Computed properties of Ta4CoW5 (P4/mmm)

This crystal was derived from Ta4NbW5 (P4/mmm) by replacing Nb by Co.

Method
r2SCAN: meta-GGA DFT, gave the structure
HSE06: hybrid DFT, relaxed for itself
PBEsol: plane-wave DFT, relaxed for itself

Computing times, on virtual CPUs of a shared AMD EPYC server
Method | k-points | One run
r2SCAN | 10×10×2 | 1.8 min on 1 CPU
PBEsol | 10×10×2 | 69 s on 1 CPU
r2SCAN+rVV10 | 10×10×2 | 75 s on 1 CPU
HSE06 | 10×10×2 | 1.7 min on 12 CPUs
PBEsol+DMFT (w2dynamics) | 12×12×2 | not given
One run is the wall time to compute the 10-atom cell from scratch, at fixed geometry with those k-points, plus any analysis of its bands, orbitals and charges, which differs between methods. DMFT's k-points and times are for primitive cells, which can have fewer atoms, and one run covers its bands and all the iterations of its loop.

r2SCAN tends to overstate a metal's moments. HSE06 tends to make a metal's bands too wide and its moments too large, so a GGA is often nearer to measurement. Bulk Ta4CoW5 was computed with parallel spins. At its relaxed geometry under PBEsol, the lower of two antiparallel starts ends within 15 meV per magnetic atom, so the true order is left open. That test may not hold for r2SCAN, which finds much larger moments.

Structure
{"space_group": "P4/mmm (No. 123)", "abc_angstrom": [3.208, 3.208, 15.729], "angles": [90, 90, 90], "sites": [["Co", "1a", 0, 0, 0], ["Ta", "2g", 0, 0, 0.1917], ["Ta", "2g", 0, 0, 0.397], ["W", "1d", 0.5, 0.5, 0.5], ["W", "2h", 0.5, 0.5, 0.0883], ["W", "2h", 0.5, 0.5, 0.2929]]}

Properties
Formation energy (eV/atom): r2SCAN gives −0.005, HSE06 gives −0.021, PBEsol gives −0.001
Spin moment per atom (μB): r2SCAN gives 0.20, HSE06 gives 0.21, PBEsol gives 0.15
Volume per atom (Å³): r2SCAN gives 16.18, HSE06 gives 16.19, PBEsol gives 15.86
Bulk modulus (GPa): PBEsol gives 264

It has no band gap in r2SCAN, and the states at the Fermi level are mainly W d and Ta d. It has none in HSE06 either. Dynamical mean-field theory (PBEsol+DMFT in w2dynamics; U = 7.3 eV and J = 0.88 eV on Co d) describes the paramagnet at 600 K. Such results depend on U and J. The paramagnet is a metal whose quasiparticles are damped, so its mass enhancement is rough. It has a mass enhancement of 1.8 and unscreened d moments of up to 1.0 μB.

Stability
At 0 K, PBEsol finds no imaginary vibration at the zone centre, though the machine-learned potential PET-OMat-S finds it unstable, with imaginary vibration in a supercell of 40 atoms (down to 85i cm⁻¹).